Relaxed structures: CoFe

Films of CoFe with (11-20) faces were cut to different thicknesses. Each has the bulk's composition, and bare surfaces. Indices refer to the conventional cell of the ordered crystal (R-3m). On the cubic axes of the simpler crystal in which Fe and Co aren't told apart, (11-20) is of the type {110}. The in-plane lattice was held at the bulk's, and all atoms relaxed.

The (11-20) surface of CoFe (R-3m), 7.4 Å film, spin-polarized, relaxed in PBEsol (Quantum ESPRESSO):
12
Lattice="4.2793 -0.0108 0 -1.4466 4.0756 0 0 0 19.1968" pbc="T T F"
Fe 2.14 -0.005 6.488
Co -0.723 2.038 6.679
Co 0 0 7.679
Fe 1.416 2.032 7.703
Fe 2.14 -0.005 8.958
Co -0.723 2.038 9.014
Co 0 0 10.183
Fe 1.416 2.032 10.239
Fe 2.14 -0.005 11.494
Co -0.723 2.038 11.517
Co 0 0 12.518
Fe 1.416 2.032 12.709

The (11-20) surface of CoFe (R-3m), 8.7 Å film, spin-polarized, relaxed in PBEsol (Quantum ESPRESSO):
14
Lattice="4.2793 -0.0108 0 -1.4466 4.0756 0 0 0 20.4362" pbc="T T F"
Fe 2.14 -0.005 6.461
Co -0.723 2.038 6.651
Co 0 0 7.68
Fe 1.416 2.032 7.665
Fe 2.14 -0.005 8.944
Co -0.723 2.038 8.982
Co 0 0 10.218
Fe 1.416 2.032 10.218
Fe 2.14 -0.005 11.493
Co -0.723 2.038 11.455
Co 0 0 12.756
Fe 1.416 2.032 12.771
Co -0.723 2.038 13.785
Fe 2.14 -0.005 13.976
